Relaxed structures: Hf6NbC7

One point defect at a time was put into Hf6NbC7: C vacancy (site 4 of 4); Hf vacancy (site 3 of 3); C interstitial. The perfect cell has 42 atoms. Its lattice was held, and the atoms relaxed.

Hf6NbC7 (R-3m), relaxed in r2SCAN+rVV10:
{"group": "R-3m", "cell": {"a": 3.257, "c": 55.856}, "sites": [["C", "3b", 0, 0, 0.5], ["C", "6c", 0, 0, 0.0706], ["C", "6c", 0, 0, 0.2147], ["C", "6c", 0, 0, 0.356], ["Hf", "6c", 0, 0, 0.1427], ["Hf", "6c", 0, 0, 0.2863], ["Hf", "6c", 0, 0, 0.4282], ["Nb", "3a", 0, 0, 0]]}

A neutral C vacancy (site 4 of 4) in Hf6NbC7 (R-3m), 42-atom cell, relaxed in r2SCAN:
{"group": "C2/m", "cell": {"a": 5.652, "b": 9.789, "c": 18.757, "beta": 95.76}, "sites": [["C", "4h", 0, 0.1666, 0.5], ["C", "4i", 0.0704, 0, 0.212], ["C", "4i", 0.144, 0.5, 0.9322], ["C", "4i", 0.2129, 0, 0.6426], ["C", "8j", 0.0709, 0.3333, 0.212], ["C", "8j", 0.1441, 0.1667, 0.9323], ["C", "8j", 0.2148, 0.3326, 0.6427], ["Hf", "4i", 0.0718, 0.5, 0.7157], ["Hf", "4i", 0.1274, 0, 0.4252], ["Hf", "4i", 0.2133, 0.5, 0.1407], ["Hf", "8j", 0.0724, 0.1667, 0.7178], ["Hf", "8j", 0.1491, 0.3261, 0.4251], ["Hf", "8j", 0.2138, 0.1665, 0.1407], ["Nb", "2a", 0, 0, 0], ["Nb", "4g", 0, 0.3333, 0]]}

A neutral C vacancy (site 4 of 4) in Hf6NbC7 (R-3m), 42-atom cell, relaxed in PBEsol:
{"group": "C2/m", "cell": {"a": 5.613, "b": 9.722, "c": 18.617, "beta": 95.77}, "sites": [["C", "4h", 0, 0.1666, 0.5], ["C", "4i", 0.0704, 0, 0.2119], ["C", "4i", 0.1441, 0.5, 0.9324], ["C", "4i", 0.2127, 0, 0.6428], ["C", "8j", 0.0708, 0.3333, 0.2118], ["C", "8j", 0.1441, 0.1667, 0.9324], ["C", "8j", 0.215, 0.3325, 0.6428], ["Hf", "4i", 0.0719, 0.5, 0.7158], ["Hf", "4i", 0.1286, 0, 0.4253], ["Hf", "4i", 0.2134, 0.5, 0.1406], ["Hf", "8j", 0.0724, 0.1667, 0.7177], ["Hf", "8j", 0.1485, 0.3267, 0.4253], ["Hf", "8j", 0.2137, 0.1666, 0.1405], ["Nb", "2a", 0, 0, 0], ["Nb", "4g", 0, 0.3333, 0]]}

A neutral C vacancy (site 4 of 4) in Hf6NbC7 (R-3m), 42-atom cell, relaxed in r2SCAN+rVV10:
{"group": "C2/m", "cell": {"a": 5.642, "b": 9.772, "c": 18.713, "beta": 95.77}, "sites": [["C", "4h", 0, 0.1666, 0.5], ["C", "4i", 0.0704, 0, 0.212], ["C", "4i", 0.144, 0.5, 0.9322], ["C", "4i", 0.2128, 0, 0.6426], ["C", "8j", 0.0709, 0.3333, 0.212], ["C", "8j", 0.1441, 0.1667, 0.9322], ["C", "8j", 0.2148, 0.3326, 0.6427], ["Hf", "4i", 0.0718, 0.5, 0.7157], ["Hf", "4i", 0.1279, 0, 0.4253], ["Hf", "4i", 0.2134, 0.5, 0.1407], ["Hf", "8j", 0.0724, 0.1667, 0.7177], ["Hf", "8j", 0.1489, 0.3263, 0.4252], ["Hf", "8j", 0.2138, 0.1665, 0.1407], ["Nb", "2a", 0, 0, 0], ["Nb", "4g", 0, 0.3333, 0]]}

A neutral Hf vacancy (site 3 of 3) in Hf6NbC7 (R-3m), 42-atom cell, relaxed in r2SCAN:
41
Lattice="4.8947 2.826 0 0 5.6519 0 1.6316 0.942 18.6625" pbc="T T T"
Nb 1.631 2.827 0
Nb 0.001 5.651 0
C 3.263 1.887 1.267
C 1.63 4.709 1.268
C 4.897 4.708 1.267
Hf 3.263 3.769 2.628
Hf 1.632 6.593 2.628
Hf 4.894 6.594 2.64
C 1.631 2.827 3.954
C 3.264 5.652 3.953
C 4.895 8.477 3.954
Hf 3.249 1.893 5.323
Hf 1.645 4.718 5.323
Hf 4.895 4.694 5.323
C 1.631 0.942 6.624
C 3.263 3.768 6.624
C 4.895 6.594 6.675
Hf 1.607 2.84 8.034
Hf 3.289 5.667 8.035
Hf 4.895 8.449 8.034
C 3.167 1.939 9.28
C 4.894 4.599 9.28
C 1.728 4.766 9.279
Hf 1.632 0.942 10.677
Hf 3.263 3.768 10.677
C 1.726 2.772 12.082
C 4.895 2.935 12.082
C 3.168 5.597 12.083
Hf 1.602 4.693 13.302
Hf 4.895 4.742 13.302
Hf 3.291 7.52 13.302
C 1.632 0.942 14.736
C 3.263 3.768 14.736
C 4.894 6.594 14.688
Hf 1.646 2.817 16.01
Hf 4.895 2.843 16.01
Hf 3.249 5.644 16.009
C 1.628 4.708 17.393
C 4.894 4.714 17.392
C 3.267 7.534 17.392
Nb 4.895 6.594 18.643

A neutral Hf vacancy (site 3 of 3) in Hf6NbC7 (R-3m), 42-atom cell, relaxed in PBEsol:
41
Lattice="4.861 2.8065 0 0 5.613 0 1.6203 0.9355 18.5228" pbc="T T T"
Nb 1.62 2.807 -0.002
Nb 0 5.612 -0.002
C 3.241 1.872 1.255
C 1.619 4.677 1.256
C 4.862 4.677 1.255
Hf 3.241 3.743 2.602
Hf 1.621 6.548 2.602
Hf 4.861 6.549 2.612
C 1.62 2.807 3.927
C 3.241 5.613 3.926
C 4.861 8.419 3.927
Hf 3.228 1.878 5.274
Hf 1.633 4.685 5.275
Hf 4.861 4.663 5.274
C 1.62 0.935 6.584
C 3.241 3.742 6.584
C 4.861 6.549 6.627
Hf 1.599 2.819 7.964
Hf 3.263 5.626 7.965
Hf 4.861 8.395 7.964
C 3.158 1.919 9.221
C 4.861 4.582 9.221
C 1.704 4.726 9.221
Hf 1.62 0.936 10.598
Hf 3.241 3.742 10.598
C 1.702 2.76 11.98
C 4.861 2.901 11.98
C 3.158 5.565 11.981
Hf 1.595 4.663 13.217
Hf 4.861 4.705 13.218
Hf 3.265 7.47 13.218
C 1.62 0.936 14.614
C 3.241 3.742 14.614
C 4.861 6.548 14.573
Hf 1.633 2.799 15.903
Hf 4.861 2.821 15.903
Hf 3.228 5.606 15.903
C 1.618 4.676 17.262
C 4.861 4.68 17.261
C 3.243 7.482 17.261
Nb 4.861 6.548 18.508

A neutral Hf vacancy (site 3 of 3) in Hf6NbC7 (R-3m), 42-atom cell, relaxed in r2SCAN+rVV10:
41
Lattice="4.8862 2.8211 0 0 5.6421 0 1.6287 0.9404 18.6185" pbc="T T T"
Nb 1.628 2.822 0
Nb 0.001 5.641 0
C 3.257 1.883 1.265
C 1.627 4.701 1.266
C 4.888 4.7 1.265
Hf 3.257 3.762 2.622
Hf 1.629 6.582 2.622
Hf 4.886 6.582 2.634
C 1.628 2.822 3.946
C 3.258 5.643 3.945
C 4.886 8.462 3.946
Hf 3.244 1.889 5.31
Hf 1.642 4.709 5.31
Hf 4.887 4.686 5.31
C 1.629 0.94 6.611
C 3.257 3.761 6.611
C 4.886 6.583 6.659
Hf 1.604 2.835 8.015
Hf 3.283 5.657 8.015
Hf 4.886 8.435 8.015
C 3.165 1.934 9.261
C 4.886 4.595 9.261
C 1.721 4.755 9.26
Hf 1.629 0.94 10.652
Hf 3.257 3.761 10.652
C 1.72 2.769 12.05
C 4.886 2.926 12.05
C 3.166 5.589 12.051
Hf 1.6 4.685 13.272
Hf 4.886 4.734 13.272
Hf 3.285 7.507 13.272
C 1.629 0.941 14.697
C 3.258 3.761 14.697
C 4.886 6.582 14.652
Hf 1.643 2.813 15.973
Hf 4.886 2.837 15.973
Hf 3.244 5.634 15.973
C 4.886 4.706 17.35
C 3.261 7.521 17.35
C 1.626 4.7 17.351
Nb 4.886 6.583 18.6

A neutral C interstitial in Hf6NbC7 (R-3m), 42-atom cell, relaxed in r2SCAN:
43
Lattice="4.8947 2.826 0 0 5.6519 0 1.6316 0.942 18.6625" pbc="T T T"
C 3.171 1.95 1.203
C 1.547 4.771 1.206
C 4.811 4.771 1.206
Hf 1.519 1.007 2.521
Hf 3.161 3.851 2.521
Hf 4.777 6.673 2.537
C 1.452 2.942 3.858
C 4.78 2.916 3.874
C 3.139 5.724 3.873
Hf 3.001 2.047 5.092
Hf 4.769 4.728 5.199
Hf 1.564 4.828 5.199
C 4.442 6.868 6.263
C 1.608 0.94 6.621
C 3.263 3.807 6.621
C 5.325 6.358 6.984
Hf 3.311 5.572 8.056
Hf 4.999 8.494 8.056
Hf 1.869 2.701 8.156
C 1.734 4.674 9.371
C 4.987 4.656 9.371
C 3.42 7.457 9.385
Hf 3.351 3.74 10.737
Hf 1.71 6.549 10.737
Hf 4.988 6.551 10.722
C 1.7 2.798 12.044
C 3.326 5.627 12.043
C 4.958 8.454 12.042
Hf 1.67 4.699 13.373
Hf 4.934 4.699 13.373
Hf 3.304 7.523 13.37
C 3.277 3.773 14.706
C 1.645 6.598 14.706
C 4.909 6.598 14.705
Hf 1.624 2.843 16.017
Hf 4.885 2.844 16.017
Hf 3.255 5.67 16.017
C 3.226 1.917 17.356
C 1.593 4.744 17.358
C 4.859 4.744 17.356
Nb 3.2 3.818 18.618
Nb 6.467 3.815 18.614
Nb 4.836 6.642 18.613

A neutral C interstitial in Hf6NbC7 (R-3m), 42-atom cell, relaxed in PBEsol:
43
Lattice="4.861 2.8065 0 0 5.613 0 1.6203 0.9355 18.5228" pbc="T T T"
C 3.145 1.938 1.188
C 1.533 4.739 1.191
C 4.775 4.741 1.191
Hf 1.504 1.002 2.501
Hf 3.135 3.828 2.501
Hf 4.738 6.631 2.51
C 1.435 2.926 3.82
C 4.743 2.896 3.84
C 3.115 5.689 3.84
Hf 2.975 2.036 5.047
Hf 4.732 4.708 5.161
Hf 1.54 4.792 5.161
C 4.402 6.826 6.216
C 1.6 0.937 6.572
C 3.239 3.777 6.572
C 5.298 6.308 6.931
Hf 3.302 5.536 7.991
Hf 4.969 8.423 7.991
Hf 1.862 2.679 8.102
C 1.725 4.638 9.305
C 4.958 4.624 9.305
C 3.404 7.401 9.323
Hf 4.961 6.502 10.648
Hf 3.334 3.712 10.657
Hf 1.703 6.5 10.656
C 1.692 2.777 11.957
C 3.306 5.587 11.956
C 4.927 8.393 11.956
Hf 1.661 4.666 13.276
Hf 4.901 4.665 13.275
Hf 3.284 7.471 13.273
C 3.255 3.746 14.597
C 1.634 6.552 14.597
C 4.876 6.552 14.596
Hf 1.611 2.824 15.9
Hf 4.85 2.825 15.901
Hf 3.231 5.631 15.9
C 3.202 1.905 17.228
C 1.58 4.713 17.229
C 4.823 4.713 17.228
Nb 3.176 3.792 18.476
Nb 6.421 3.792 18.473
Nb 4.799 6.596 18.472

A neutral C interstitial in Hf6NbC7 (R-3m), 42-atom cell, relaxed in r2SCAN+rVV10:
43
Lattice="4.8862 2.8211 0 0 5.6421 0 1.6287 0.9404 18.6185" pbc="T T T"
C 3.165 1.946 1.201
C 1.544 4.762 1.204
C 4.802 4.763 1.204
Hf 1.516 1.005 2.516
Hf 3.155 3.845 2.517
Hf 4.768 6.662 2.531
C 1.448 2.938 3.849
C 4.772 2.91 3.865
C 3.134 5.715 3.865
Hf 2.995 2.044 5.08
Hf 4.761 4.721 5.188
Hf 1.56 4.818 5.188
C 4.432 6.857 6.249
C 1.605 0.939 6.606
C 3.257 3.8 6.606
C 5.317 6.346 6.967
Hf 3.307 5.563 8.035
Hf 4.989 8.478 8.035
Hf 1.866 2.696 8.138
C 4.978 4.649 9.349
C 1.731 4.666 9.349
C 3.415 7.444 9.364
Hf 3.346 3.733 10.711
Hf 1.707 6.537 10.711
Hf 4.981 6.54 10.697
C 1.698 2.793 12.015
C 3.32 5.617 12.014
C 4.95 8.439 12.014
Hf 1.668 4.691 13.341
Hf 4.925 4.691 13.341
Hf 3.299 7.51 13.338
C 3.271 3.766 14.671
C 1.642 6.587 14.671
C 4.9 6.587 14.669
Hf 1.62 2.838 15.979
Hf 4.876 2.839 15.979
Hf 3.249 5.66 15.979
C 3.22 1.914 17.314
C 1.59 4.736 17.316
C 4.85 4.736 17.314
Nb 3.194 3.811 18.573
Nb 6.455 3.809 18.57
Nb 4.827 6.63 18.569
